Tetragonal MgHfZrPd from first principles

The starting structure is a calculated one from the Alexandria database (agm005195630).

Our DFT code relaxed the cell in r2SCAN, with our DFT code's soft PAW datasets, plane waves to 500 eV, Gaussian smearing of 0.1 eV. A copy was also relaxed with PBEsol (our DFT code).

Computing times, on virtual CPUs of a shared AMD EPYC server
Method | k-points | One run
r2SCAN (our DFT code) | 11×11×5 | 54 s on 1 CPU
PBEsol (our DFT code) | 11×11×5 | 27 s on 1 CPU
mBEEF (VASP) | 11×11×5 | not given
r2SCAN+SOC (our DFT code) | 11×11×5 | 2.4 min on 1 CPU
HSE06 (our DFT code) | 9×9×4 | 1.8 min on 2 CPUs
One run is the wall time to compute the 4-atom cell from scratch, at fixed geometry with those k-points, plus any analysis of its bands, orbitals and charges, which differs between methods.

The plasma energy is the unscreened one, from the bands' slopes on the Fermi surface, which was sampled on a fine grid of its own, and not on the k-mesh. It is not the plasmon's energy, which is shifted by transitions between bands. Among metals that have been measured, Drude fits to optical data mostly come within 10% of such values for simple and noble metals. They are up to about 40% lower for transition metals and their compounds, and lower still for strongly correlated ones. The mean over directions is a root mean square. Spin-orbit coupling can matter with Hf: in tests on metals with 5d elements, it lowered the plasma energy by 5% typically and 17% at most. The resistivity is only the part that phonons cause in a perfect, ordered crystal, by the Boltzmann equation with harmonic phonons and no thermal expansion. In tests, half of 74 compounds measured 1.1 to 2 times r2SCAN's value, or 1.2 to 2.1 times PBEsol's, in part from their defects. A quarter measured more, carbides often several times as much, and a few about a third less than was computed. Spin-orbit coupling is left out, and can matter with Hf: in tests with Ta, W, Re, Ir and Pt, leaving it out put the resistivity 4 to 36% low. The mean over directions is the inverse of the mean conductivity, and is near a polycrystal's value.

The crystal is tetragonal (P4mm). Its primitive cell in POSCAR format:
MgHfZrPd
1.0
3.27 0 0
0 3.27 0
0 0 7.4525
Mg Zr Pd Hf
1 1 1 1
Direct
0 0 0.0017
0.5 0.5 0.701
0.5 0.5 0.2112
0 0 0.4258

Property | r2SCAN | PBEsol
Formation energy (eV/atom) | −0.412 | −0.399
Volume per atom (Å³) | 19.92 | 19.44
Resistivity from phonons at 300 K (mean over directions), in μΩ cm | 18.1 | 18.7
Drude plasma energy (mean over directions), in eV | 4.32 | 4.33

It has no band gap in r2SCAN. It has none in HSE06 either. Local-orbital PBEsol in the program CP2K has no result, as it failed a test of convergence.

At 0 K, r2SCAN finds no imaginary vibration in a supercell of 128 atoms.